Relaxed structures: MgNi6As4

In MgNi6As4, a fraction x of the As atoms was replaced by P. Every composition used one cell of 11 atoms with 4 of these sites, and the atoms and the lattice relaxed.

MgNi6As4 (P-6m2), relaxed in r2SCAN (VASP):
{"group": "P-6m2", "cell": {"a": 6.892, "c": 3.561}, "sites": [["As", "1c", "1/3", "2/3", 0], ["As", "3k", 0.3642, 0.1821, 0.5], ["Mg", "1a", 0, 0, 0], ["Ni", "3j", 0.5382, 0.0763, 0], ["Ni", "3k", 0.1997, 0.3995, 0.5]]}

MgNi6As3P (P-6m2), relaxed in PBEsol (VASP):
{"group": "P-6m2", "cell": {"a": 6.781, "c": 3.519}, "sites": [["As", "3k", 0.3668, 0.1834, 0.5], ["Mg", "1a", 0, 0, 0], ["Ni", "3j", 0.5313, 0.0625, 0], ["Ni", "3k", 0.2061, 0.4122, 0.5], ["P", "1c", "1/3", "2/3", 0]]}

MgNi6As2P2 (Amm2), relaxed in PBEsol (VASP) (doubtful: the result may have an error that comes from the set-up or the analysis):
{"group": "Amm2", "cell": {"a": 3.482, "b": 6.638, "c": 11.782}, "sites": [["As", "4e", 0.5, 0.2277, 0.4077], ["Mg", "2a", 0, 0, 0.0141], ["Ni", "2a", 0, 0, 0.4692], ["Ni", "2b", 0.5, 0, 0.7901], ["Ni", "4d", 0, 0.1921, 0.2602], ["Ni", "4e", 0.5, 0.2019, 0.6034], ["P", "2a", 0, 0, 0.6649], ["P", "2b", 0.5, 0, 0.186]]}

MgNi6AsP3 (Amm2), relaxed in PBEsol (VASP) (doubtful: the result may have an error that comes from the set-up or the analysis):
{"group": "Amm2", "cell": {"a": 3.445, "b": 6.702, "c": 11.449}, "sites": [["As", "2b", 0.5, 0, 0.1841], ["Mg", "2a", 0, 0, 0.9913], ["Ni", "2a", 0, 0, 0.4625], ["Ni", "2b", 0.5, 0, 0.8017], ["Ni", "4d", 0, 0.2077, 0.2742], ["Ni", "4e", 0.5, 0.1924, 0.5977], ["P", "2a", 0, 0, 0.6666], ["P", "4e", 0.5, 0.2235, 0.4083]]}

MgNi6P4 (P-6m2), relaxed in PBEsol (VASP):
{"group": "P-6m2", "cell": {"a": 6.588, "c": 3.41}, "sites": [["Mg", "1a", 0, 0, 0], ["Ni", "3j", 0.5363, 0.0727, 0], ["Ni", "3k", 0.1987, 0.3975, 0.5], ["P", "1c", "1/3", "2/3", 0], ["P", "3k", 0.3688, 0.1844, 0.5]]}
